Relaxed structures: YSeF

Films of YSeF were cut with (100) or (101) faces. Each has the bulk's composition, and bare surfaces. Indices refer to the conventional cell of the ordered crystal (P4/nmm). The in-plane lattice was held at the bulk's, and all atoms relaxed.

YSeF (P4/nmm), relaxed in HSE06:
{"group": "P4/nmm", "origin": 2, "cell": {"a": 3.865, "c": 7.082}, "sites": [["F", "2a", 0.25, 0.75, 0], ["Se", "2c", 0.25, 0.25, 0.357], ["Y", "2c", 0.25, 0.25, 0.7843]]}

The (100) surface of YSeF (P4/nmm), 11.5 Å film, relaxed in HSE06:
18
Lattice="3.8669 0 0 0 7.083 0 0 0 22.5764" pbc="T T F"
F 0 0.712 5.569
Se 1.933 4.021 5.858
Y 1.933 1.337 6.425
F 1.933 6.479 7.561
Y 0 4.863 7.735
Se 0 2.085 8.428
Se 1.933 4.502 10.042
F 0 0.132 10.497
Y 1.933 1.558 10.603
Y 0 5.525 11.973
F 1.933 6.951 12.079
Se 0 2.581 12.534
Se 1.933 4.998 14.148
Y 1.933 2.22 14.842
F 0 0.604 15.015
Y 0 5.746 16.151
Se 0 3.062 16.719
F 1.933 6.371 17.008

The (100) surface of YSeF (P4/nmm), 11.5 Å film, relaxed in PBEsol:
18
Lattice="3.831 0 0 0 7.0207 0 0 0 22.5764" pbc="T T F"
F 0 0.841 5.643
Se 1.915 4.163 6.019
Y 1.915 1.477 6.51
F 1.915 6.596 7.758
Y 0 5.007 7.904
Se 0 2.203 8.491
Se 1.915 4.474 10.117
F 0 0.085 10.43
Y 1.915 1.523 10.561
Y 0 5.498 12.015
F 1.915 6.935 12.146
Se 0 2.547 12.46
Se 1.915 4.818 14.085
Y 1.915 2.014 14.672
F 0 0.425 14.818
Y 0 5.544 16.067
Se 0 2.857 16.558
F 1.915 6.18 16.933

The (100) surface of YSeF (P4/nmm), 11.5 Å film, relaxed in r2SCAN:
18
Lattice="3.8742 0 0 0 7.079 0 0 0 22.5764" pbc="T T F"
F 0 0.689 5.579
Se 1.937 4.038 5.854
Y 1.937 1.347 6.419
F 1.937 6.488 7.579
Y 0 4.892 7.739
Se 0 2.089 8.419
Se 1.937 4.519 10.045
F 0 0.129 10.491
Y 1.937 1.553 10.591
Y 0 5.526 11.985
F 1.937 6.95 12.086
Se 0 2.56 12.531
Se 1.937 4.99 14.157
Y 1.937 2.187 14.837
F 0 0.591 14.997
Y 0 5.732 16.157
Se 0 3.041 16.722
F 1.937 6.39 16.997

The (100) surface of YSeF (P4/nmm), 11.5 Å film, relaxed in r2SCAN+D3(BJ)-ATM:
18
Lattice="3.864 0 0 0 7.05 0 0 0 22.5764" pbc="T T F"
F 0 0.716 5.601
Se 1.932 4.08 5.899
Y 1.932 1.385 6.44
F 1.932 6.517 7.643
Y 0 4.928 7.791
Se 0 2.117 8.436
Se 1.932 4.507 10.069
F 0 0.112 10.471
Y 1.932 1.541 10.578
Y 0 5.509 11.999
F 1.932 6.938 12.105
Se 0 2.543 12.508
Se 1.932 4.933 14.141
Y 1.932 2.122 14.785
F 0 0.533 14.934
Y 0 5.665 16.136
Se 0 2.97 16.677
F 1.932 6.334 16.975

The (101) surface of YSeF (P4/nmm), 10.1 Å film, relaxed in HSE06:
18
Lattice="8.0698 0 0 0 3.8669 0 0 0 22.8533" pbc="T T F"
F 5.663 0 5.275
Y 5.386 1.933 6.366
Se 3.645 0 7.608
Se 7.644 1.933 7.792
F 5.285 1.933 9.5
Y 6.551 0 9.686
Y 3.112 1.933 9.808
Se 1.173 0 10.698
F 4.348 0 10.748
F 3.463 1.933 12.105
Se 6.638 1.933 12.155
Y 4.699 0 13.046
Y 1.26 1.933 13.167
F 2.526 0 13.354
Se 0.167 0 15.061
Se 4.166 1.933 15.246
Y 2.425 0 16.488
F 2.148 1.933 17.578

The (101) surface of YSeF (P4/nmm), 10.1 Å film, relaxed in PBEsol:
18
Lattice="7.9979 0 0 0 3.831 0 0 0 22.8533" pbc="T T F"
F 5.727 0 5.669
Y 5.367 1.915 6.735
Se 3.39 0 7.629
Se 7.776 1.915 8.005
F 5.208 1.915 9.235
Y 6.548 0 9.77
Y 3.039 1.915 9.787
F 4.337 0 10.712
Se 1.185 0 10.828
Se 6.557 1.915 12.025
F 3.404 1.915 12.141
Y 4.703 0 13.066
Y 1.193 1.915 13.084
F 2.534 0 13.618
Se 7.963 0 14.849
Se 4.352 1.915 15.224
Y 2.374 0 16.118
F 2.015 1.915 17.184

The (101) surface of YSeF (P4/nmm), 10.1 Å film, relaxed in r2SCAN:
18
Lattice="8.0698 0 0 0 3.8742 0 0 0 22.8533" pbc="T T F"
F 5.694 0 5.286
Y 5.401 1.937 6.37
Se 3.654 0 7.609
Se 7.661 1.937 7.798
F 5.289 1.937 9.493
Y 6.554 0 9.692
Y 3.111 1.937 9.803
Se 1.18 0 10.703
F 4.348 0 10.745
F 3.463 1.937 12.108
Se 6.631 1.937 12.151
Y 4.7 0 13.05
Y 1.257 1.937 13.161
F 2.522 0 13.36
Se 0.15 0 15.055
Se 4.157 1.937 15.245
Y 2.41 0 16.483
F 2.117 1.937 17.567

The (101) surface of YSeF (P4/nmm), 10.1 Å film, relaxed in r2SCAN+D3(BJ)-ATM:
18
Lattice="8.0395 0 0 0 3.864 0 0 0 22.8533" pbc="T T F"
F 5.708 0 5.354
Y 5.399 1.932 6.437
Se 3.603 0 7.613
Se 7.681 1.932 7.843
F 5.264 1.932 9.451
Y 6.539 0 9.713
Y 3.09 1.932 9.8
Se 1.18 0 10.733
F 4.336 0 10.741
F 3.446 1.932 12.112
Se 6.602 1.932 12.121
Y 4.691 0 13.053
Y 1.242 1.932 13.14
F 2.518 0 13.402
Se 0.101 0 15.01
Se 4.178 1.932 15.241
Y 2.383 0 16.416
F 2.074 1.932 17.499
